Relaxed structures: Hf4CO

The crystal structure of Hf4CO was changed from Cmmm to I41md or Imma. The composition was held, and the atoms and the lattice relaxed within each structure's symmetry.

Hf4CO (Cmmm), relaxed in HSE06:
{"group": "Cmmm", "cell": {"a": 7.584, "b": 7.617, "c": 3.287}, "sites": [["C", "2a", 0, 0, 0], ["Hf", "4g", 0.2096, 0.5, 0], ["Hf", "4j", 0, 0.2024, 0.5], ["O", "2c", 0, 0.5, 0.5]]}

Hf4CO (I41md), relaxed in HSE06:
{"group": "I4_1md", "cell": {"a": 7.595, "c": 6.566}, "sites": [["C", "4a", 0, 0, 0.4931], ["Hf", "8b", 0, 0.2048, 0.2472], ["Hf", "8b", 0, 0.2056, 0.7474], ["O", "4a", 0, 0, 0.0018]]}

Hf4CO (Imma), relaxed in PBEsol:
{"group": "Imma", "cell": {"a": 6.541, "b": 6.589, "c": 8.553}, "sites": [["C", "4a", 0, 0, 0], ["Hf", "8h", 0, 0.0063, 0.2586], ["Hf", "8i", 0.2379, 0.25, 0.9901], ["O", "4c", 0.25, 0.25, 0.25]]}

Hf4CO (Imma), relaxed in HSE06:
{"group": "Imma", "cell": {"a": 6.778, "b": 6.856, "c": 8.155}, "sites": [["C", "4d", 0.25, 0.25, 0.75], ["Hf", "8h", 0, 0.0269, 0.7306], ["Hf", "8i", 0.233, 0.25, 0.0222], ["O", "4a", 0, 0, 0]]}
